Relaxed structures: In2CrTeO8

In In2CrTeO8, every In atom was replaced by Al, Ga or Y. Each began in the structure of In2CrTeO8, and the atoms and the lattice relaxed within its symmetry.

In2CrTeO8 (Cmmm), spin-polarized, relaxed in PBEsol (VASP):
{"group": "Cmmm", "cell": {"a": 6.581, "b": 6.867, "c": 6.25}, "sites": [["Cr", "2b", 0, 0.5, 0], ["In", "4k", 0, 0, 0.2435], ["O", "4g", 0.2222, 0, 0], ["O", "4h", 0.2083, 0, 0.5], ["O", "8n", 0, 0.3212, 0.2531], ["Te", "2c", 0, 0.5, 0.5]]}

Al2CrTeO8 (Cmmm), spin-polarized, relaxed in PBEsol (VASP):
{"group": "Cmmm", "cell": {"a": 6.183, "b": 6.377, "c": 5.887}, "sites": [["Al", "4k", 0, 0, 0.2418], ["Cr", "2b", 0, 0.5, 0], ["O", "4g", 0.1996, 0, 0], ["O", "4h", 0.1892, 0, 0.5], ["O", "8n", 0, 0.3024, 0.2488], ["Te", "2c", 0, 0.5, 0.5]]}

Ga2CrTeO8 (Cmmm), spin-polarized, relaxed in PBEsol (VASP):
{"group": "Cmmm", "cell": {"a": 6.286, "b": 6.543, "c": 5.992}, "sites": [["Cr", "2b", 0, 0.5, 0], ["Ga", "4k", 0, 0, 0.2418], ["O", "4g", 0.2052, 0, 0], ["O", "4h", 0.1935, 0, 0.5], ["O", "8n", 0, 0.3097, 0.2492], ["Te", "2c", 0, 0.5, 0.5]]}

Y2CrTeO8 (Cmmm), spin-polarized, relaxed in PBEsol (VASP):
{"group": "Cmmm", "cell": {"a": 6.744, "b": 7.031, "c": 6.374}, "sites": [["Cr", "2b", 0, 0.5, 0], ["O", "4g", 0.2303, 0, 0], ["O", "4h", 0.2166, 0, 0.5], ["O", "8n", 0, 0.3237, 0.2574], ["Te", "2c", 0, 0.5, 0.5], ["Y", "4k", 0, 0, 0.2443]]}

Ga2CrTeO8 (Cmmm), held on the lattice of In2CrTeO8, spin-polarized, relaxed in r2SCAN (VASP):
{"group": "Cmmm", "cell": {"a": 6.58, "b": 6.863, "c": 6.251}, "sites": [["Cr", "2b", 0, 0.5, 0], ["Ga", "4k", 0, 0, 0.2455], ["O", "4g", 0.2021, 0, 0], ["O", "4h", 0.1958, 0, 0.5], ["O", "8n", 0, 0.3166, 0.2557], ["Te", "2c", 0, 0.5, 0.5]]}

Ga2CrTeO8 (Cmmm), held on the lattice of In2CrTeO8, spin-polarized, relaxed in PBEsol (VASP):
{"group": "Cmmm", "cell": {"a": 6.581, "b": 6.867, "c": 6.25}, "sites": [["Cr", "2b", 0, 0.5, 0], ["Ga", "4k", 0, 0, 0.2423], ["O", "4g", 0.2029, 0, 0], ["O", "4h", 0.1934, 0, 0.5], ["O", "8n", 0, 0.3175, 0.2501], ["Te", "2c", 0, 0.5, 0.5]]}
